BiCrCl6 (C2)

BiCrCl6 was built from BiCrBr6 (C2) by replacing Br by Cl.

The geometry is from r2SCAN+rVV10 (our DFT code, 500 eV cutoff) under symmetry constraints. Single-point runs followed with the hybrid HSE06 (our DFT code). Values from rVV10 (our DFT code) follow a separate relaxation.

Computing times, on virtual CPUs of a shared AMD EPYC server
Method | k-points | One run
r2SCAN+rVV10 (our DFT code) | 5×5×4 | 84 s on 2 CPUs
r2SCAN+rVV10 (VASP) | 5×5×4 | not given
rVV10 (our DFT code) | 5×5×4 | 86 s on 1 CPU
LAK (VASP) | 5×5×4 | not given
MGGAC (VASP) | 5×5×4 | not given
HSE06 (our DFT code) | 3×3×3 | 84 s on 2 CPUs
DD-RSH-CAM (VASP) | 3×3×3 | not given
PBEsol+DMFT (w2dynamics) | 6×6×6 | not given
One run is the wall time to compute the 8-atom cell from scratch, at fixed geometry with those k-points, plus any analysis of its bands, orbitals and charges, which differs between methods. One run of DD-RSH-CAM (VASP) leaves out the run for its permittivity. Semilocal runs correct the energies, forces and stresses of HSE06 (our DFT code) for a coarse k-mesh, and a single run's time leaves them out. DMFT's k-points and times are for primitive cells, which can have fewer atoms, and one run covers its bands and all the iterations of its loop.

Spin-orbit coupling is left out of the properties listed below, though the crystal holds Bi. The HSE06 k-mesh is coarse, which can put its gap about 0.05 eV off. Bulk BiCrCl6 was computed with parallel spins. At its relaxed geometry under rVV10, the lower of two antiparallel starts ends within 15 meV per magnetic atom, so the true order is left open.

Band gap (eV): r2SCAN+rVV10 gives 2.11, HSE06 gives 3.19, rVV10 gives 1.53
Formation energy (eV/atom): r2SCAN+rVV10 gives −1.382, rVV10 gives −1.240
Spin moment per atom (μB): r2SCAN+rVV10 gives 0.38, HSE06 gives 0.38, rVV10 gives 0.38
Volume per atom (Å³): r2SCAN+rVV10 gives 26.57, rVV10 gives 26.88
Harmonic-mean electron mass (m_e): r2SCAN+rVV10 gives 2.167, HSE06 gives 1.973, rVV10 gives 1.934
Harmonic-mean hole mass (m_e): r2SCAN+rVV10 gives 2.54, HSE06 gives 2.98

In r2SCAN+rVV10 the valence edge is mainly Cl p and Cr d; the conduction edge is mainly Cr d. The hybrid DD-RSH-CAM in the program VASP disagrees on the band gap, giving 4.70 eV. Dynamical mean-field theory (PBEsol+DMFT in w2dynamics; U = 5.7 eV and J = 0.7 eV on Cr d; a static U of 4 eV on Cl p) describes the paramagnet at 600 K. Such results depend on U and J, and a gap is typically 0.6 eV off. The paramagnet is an insulator, whose states are 62% Cr d just below the gap and 67% just above. It has a gap of about 2.0 eV and unscreened d moments of up to 3.0 μB.

At 0 K, rVV10 finds a vibration that is very soft or unstable.

Monoclinic, C2 (No. 5), with a = 6.499 Å, b = 11.314 Å, c = 6.177 Å, β = 110.6°
Cr 2a (0, 0.3326, 0)
Cl 4c (0.218, 0.3306, 0.766), 4c (0.227, 0.1881, 0.246), 4c (0.224, 0.4799, 0.243)
Bi 2a (0, 0.0010, 0)

Cr has 6 Cl at 2.35 to 2.37 Å; Bi has 6 Cl at 2.70 to 2.72 Å.